Relaxed structures: RuPd5

In RuPd5, every Ru atom was replaced by Mg, Mn or Co. Each began in the structure of RuPd5, and the atoms and the lattice relaxed within its symmetry.

RuPd5 (P-62m), relaxed in HSEsol (our DFT code):
{"group": "P-62m", "cell": {"a": 4.676, "c": 4.482}, "sites": [["Pd", "2c", "1/3", "2/3", 0], ["Pd", "3g", 0, 0.6746, 0.5], ["Ru", "1a", 0, 0, 0]]}

MgPd5 (P-62m), relaxed in r2SCAN+rVV10 (our DFT code):
{"group": "P-62m", "cell": {"a": 4.792, "c": 4.503}, "sites": [["Mg", "1a", 0, 0, 0], ["Pd", "2c", "1/3", "2/3", 0], ["Pd", "3g", 0, 0.6642, 0.5]]}

MnPd5 (P-62m), spin-polarized, not the ground state, relaxed in r2SCAN (our DFT code):
{"group": "P-62m", "cell": {"a": 4.799, "c": 4.502}, "sites": [["Mn", "1a", 0, 0, 0], ["Pd", "2c", "1/3", "2/3", 0], ["Pd", "3g", 0, 0.6666, 0.5]]}

MnPd5 (P-62m), spin-polarized, not the ground state, relaxed in r2SCAN+rVV10 (our DFT code):
{"group": "P-62m", "cell": {"a": 4.776, "c": 4.481}, "sites": [["Mn", "1a", 0, 0, 0], ["Pd", "2c", "1/3", "2/3", 0], ["Pd", "3g", 0, 0.6666, 0.5]]}

MnPd5 (P-62m), spin-polarized, not the ground state, relaxed in HSEsol (our DFT code):
{"group": "P-62m", "cell": {"a": 4.749, "c": 4.487}, "sites": [["Mn", "1a", 0, 0, 0], ["Pd", "2c", "1/3", "2/3", 0], ["Pd", "3g", 0, 0.6656, 0.5]]}

MnPd5 (P-62m), spin-polarized, not the ground state, relaxed in HSE06 (our DFT code):
{"group": "P-62m", "cell": {"a": 4.802, "c": 4.542}, "sites": [["Mn", "1a", 0, 0, 0], ["Pd", "2c", "1/3", "2/3", 0], ["Pd", "3g", 0, 0.6659, 0.5]]}

CoPd5 (P-62m), spin-polarized, relaxed in r2SCAN (our DFT code):
{"group": "P-62m", "cell": {"a": 4.728, "c": 4.492}, "sites": [["Co", "1a", 0, 0, 0], ["Pd", "2c", "1/3", "2/3", 0], ["Pd", "3g", 0, 0.6739, 0.5]]}

CoPd5 (P-62m), spin-polarized, relaxed in r2SCAN+rVV10 (our DFT code):
{"group": "P-62m", "cell": {"a": 4.707, "c": 4.47}, "sites": [["Co", "1a", 0, 0, 0], ["Pd", "2c", "1/3", "2/3", 0], ["Pd", "3g", 0, 0.6738, 0.5]]}

CoPd5 (P-62m), spin-polarized, relaxed in HSEsol (our DFT code):
{"group": "P-62m", "cell": {"a": 4.67, "c": 4.494}, "sites": [["Co", "1a", 0, 0, 0], ["Pd", "2c", "1/3", "2/3", 0], ["Pd", "3g", 0, 0.6745, 0.5]]}

CoPd5 (P-62m), spin-polarized, relaxed in LDA (SIESTA):
{"group": "P-62m", "cell": {"a": 4.654, "c": 4.381}, "sites": [["Co", "1a", 0, 0, 0], ["Pd", "2c", "1/3", "2/3", 0], ["Pd", "3g", 0, 0.6731, 0.5]]}

MgPd5 (P-62m), held on the lattice of RuPd5, relaxed in r2SCAN (our DFT code):
{"group": "P-62m", "cell": {"a": 4.747, "c": 4.514}, "sites": [["Mg", "1a", 0, 0, 0], ["Pd", "2c", "1/3", "2/3", 0], ["Pd", "3g", 0, 0.6647, 0.5]]}

MgPd5 (P-62m), held on the lattice of RuPd5, relaxed in PBEsol (our DFT code):
{"group": "P-62m", "cell": {"a": 4.713, "c": 4.479}, "sites": [["Mg", "1a", 0, 0, 0], ["Pd", "2c", "1/3", "2/3", 0], ["Pd", "3g", 0, 0.6634, 0.5]]}

MgPd5 (P-62m), held on the lattice of RuPd5, relaxed in r2SCAN+rVV10 (our DFT code):
{"group": "P-62m", "cell": {"a": 4.727, "c": 4.495}, "sites": [["Mg", "1a", 0, 0, 0], ["Pd", "2c", "1/3", "2/3", 0], ["Pd", "3g", 0, 0.6648, 0.5]]}

MgPd5 (P-62m), held on the lattice of RuPd5, relaxed in HSEsol (our DFT code):
{"group": "P-62m", "cell": {"a": 4.676, "c": 4.481}, "sites": [["Mg", "1a", 0, 0, 0], ["Pd", "2c", "1/3", "2/3", 0], ["Pd", "3g", 0, 0.667, 0.5]]}

MgPd5 (P-62m), held on the lattice of RuPd5, relaxed in HSE06 (our DFT code):
{"group": "P-62m", "cell": {"a": 4.722, "c": 4.528}, "sites": [["Mg", "1a", 0, 0, 0], ["Pd", "2c", "1/3", "2/3", 0], ["Pd", "3g", 0, 0.6675, 0.5]]}
